Computed properties of Sr2PtAuZn2Si4 (C222)

Sr2PtAuZn2Si4 was modelled from SrAuZnSi2 (I-4m2) by replacing 50% of the Au by Pt in an ordered pattern.

We optimised the atoms and lattice with plane-wave r2SCAN in our DFT code, keeping the symmetry. For comparison we relaxed it with the hybrid HSE06 (our DFT code), PBEsol (our DFT code) and the machine-learned potential PET-OMat-S.

Computing times, on virtual CPUs of a shared AMD EPYC server
Method | k-points | One run
r2SCAN (our DFT code) | 9×9×8 | 3.8 min on 1 CPU
PBEsol (our DFT code) | 9×9×8 | 2.3 min on 1 CPU
OFR2 (VASP) | 9×9×8 | not given
r2SCAN+rVV10+SOC (our DFT code) | 9×9×8 | 2 min on 4 CPUs
HSE06 (our DFT code) | 9×9×8 | 90 s on 16 CPUs
PET-OMat-S | n/a | under 1 s on 1 CPU
One run is the wall time to compute the 10-atom cell from scratch, at fixed geometry with those k-points, plus any analysis of its bands, orbitals and charges, which differs between methods.

HSE06 tends to make a metal's bands too wide and its moments too large, so a GGA is often nearer to measurement. The density of states is a broadened average over interpolated bands, and can be 20% or more from the value at the Fermi level itself.

{"space_group": "C222 (No. 21)", "abc_angstrom": [6.022, 10.353, 6.025], "angles": [90, 90, 90], "sites": [["Si", "8l", 0.2576, 0.1332, 0.26], ["Zn", "2d", 0, 0, 0.5], ["Zn", "2b", 0, 0.5, 0], ["Sr", "4k", 0.25, 0.75, 0.2455], ["Pt", "2c", 0, 0.5, 0.5], ["Au", "2a", 0, 0, 0]]}

At 0 K, r2SCAN finds no imaginary vibration at the zone centre. Its r2SCAN energy of mixing from SrAuZnSi2 and SrPtZnSi2 in the I-4m2 structure is −5 meV/atom.

Property | r2SCAN | HSE06 | PBEsol | PET-OMat-S
Formation energy (eV/atom) | −0.571 | −0.544 | −0.576 | −0.523
Volume per atom (Å³) | 18.78 | 18.85 | 18.34 | 19.14
Bulk modulus (GPa) | n/a | n/a | 95 | 81
Density of states within 0.4 eV of E_F (states/eV per atom) | 0.26 | 0.22 | 0.28 | n/a
Shear modulus (GPa) | n/a | n/a | 53 | 43
Debye temperature from elasticity (K) | n/a | n/a | 338 | 308

It has no band gap in r2SCAN. It has none in HSE06 either.